Relaxed structures: AgBSe2

Sheets with different numbers of layers were taken from layered AgBSe2, stacked as in the bulk. Each sheet stands free in vacuum, and its atoms and in-plane lattice relaxed.

AgBSe2 (P-1), relaxed in rVV10 (our DFT code):
{"group": "P-1", "cell": {"a": 4.513, "b": 7.01, "c": 7.025, "alpha": 62.74, "beta": 85.73, "gamma": 87.96}, "sites": [["Ag", "2i", 0.2444, 0.8803, 0.626], ["B", "2i", 0.1035, 0.4211, 0.1822], ["Se", "2i", 0.0982, 0.2895, 0.9809], ["Se", "2i", 0.2728, 0.319, 0.4583]]}

AgBSe2 (P-1), relaxed in r2SCAN+D3(BJ) (our DFT code):
{"group": "P-1", "cell": {"a": 4.426, "b": 7.044, "c": 7.069, "alpha": 61.42, "beta": 87.5, "gamma": 85.71}, "sites": [["Ag", "2i", 0.2456, 0.6254, 0.8807], ["B", "2i", 0.105, 0.1818, 0.4204], ["Se", "2i", 0.0971, 0.9853, 0.291], ["Se", "2i", 0.269, 0.4596, 0.3112]]}

A sheet of AgBSe2 (P-1), 1 layer, relaxed in HSE06+D3 (VASP):
8
Lattice="4.5081 0.0356 0 -0.2147 7.2929 0 0 0 16.3157" pbc="T T F"
Se 3.298 4.206 6.547
Se 0.407 1.104 6.801
B 4.089 2.793 7.562
Ag 1.183 4.593 8.16
Ag 3.387 6.386 8.155
B 0.696 0.893 8.754
Se 4.377 2.582 9.515
Se 1.271 6.773 9.768

A sheet of AgBSe2 (P-1), 1 layer, relaxed in rVV10 (our DFT code):
8
Lattice="4.4779 0.014 0 -0.2483 7.2664 0 0 0 16.3157" pbc="T T F"
Se 3.197 4.145 6.464
Se 0.512 1.109 6.794
B 4.058 2.776 7.528
Ag 3.343 6.356 8.092
Ag 1.144 4.56 8.224
B 0.677 0.873 8.788
Se 4.223 2.541 9.521
Se 1.29 6.77 9.851

A sheet of AgBSe2 (P-1), 1 layer, relaxed in r2SCAN+D3(BJ) (our DFT code):
8
Lattice="4.4047 0.0323 0 -0.2143 7.1815 0 0 0 16.3157" pbc="T T F"
Se 3.178 4.14 6.487
Se 0.491 1.08 6.809
B 3.998 2.761 7.531
Ag 3.309 6.295 8.106
Ag 1.149 4.514 8.21
B 0.674 0.866 8.785
Se 4.182 2.546 9.506
Se 1.28 6.668 9.829

A sheet of AgBSe2 (P-1), 2 layers, relaxed in HSE06+D3 (VASP):
16
Lattice="4.5143 0.0274 0 -0.2284 7.3008 0 0 0 22.2948" pbc="T T F"
Se 3.292 4.186 6.498
Se 0.405 1.094 6.738
B 4.089 2.771 7.503
Ag 1.181 4.571 8.117
Ag 3.397 6.356 8.121
B 0.693 0.878 8.687
Se 4.375 2.552 9.457
Se 1.272 6.767 9.692
Se 3.783 0.568 12.602
Se 0.68 4.783 12.838
B -0.153 6.43 13.608
Ag 1.657 0.979 14.174
Ag 3.873 2.764 14.178
B 0.965 4.564 14.792
Se 0.136 6.214 15.557
Se 1.762 3.149 15.796

A sheet of AgBSe2 (P-1), 2 layers, relaxed in rVV10 (our DFT code):
16
Lattice="4.4969 0.0059 0 -0.2625 7.2801 0 0 0 22.2948" pbc="T T F"
Se 3.193 4.153 6.461
Se 0.498 1.129 6.779
B 4.062 2.785 7.52
Ag 3.352 6.358 8.102
Ag 1.133 4.563 8.206
B 0.658 0.882 8.767
Se 4.23 2.54 9.517
Se 1.273 6.781 9.811
Se 3.727 0.509 12.483
Se 0.771 4.749 12.778
B -0.155 6.402 13.528
Ag 3.867 2.727 14.089
Ag 1.648 0.932 14.193
B 0.938 4.504 14.775
Se 0.005 6.154 15.516
Se 1.807 3.137 15.834

A sheet of AgBSe2 (P-1), 2 layers, relaxed in r2SCAN+D3(BJ) (our DFT code):
16
Lattice="4.4148 0.0243 0 -0.2277 7.1904 0 0 0 22.2948" pbc="T T F"
Se 3.165 4.118 6.439
Se 0.476 1.068 6.752
B 3.992 2.738 7.477
Ag 3.31 6.262 8.073
Ag 1.138 4.487 8.161
B 0.655 0.846 8.723
Se 4.174 2.517 9.454
Se 1.262 6.652 9.753
Se 3.676 0.569 12.542
Se 0.765 4.704 12.84
B -0.132 6.351 13.572
Ag 3.801 2.734 14.134
Ag 1.629 0.959 14.221
B 0.947 4.483 14.818
Se 0.048 6.129 15.542
Se 1.774 3.104 15.855
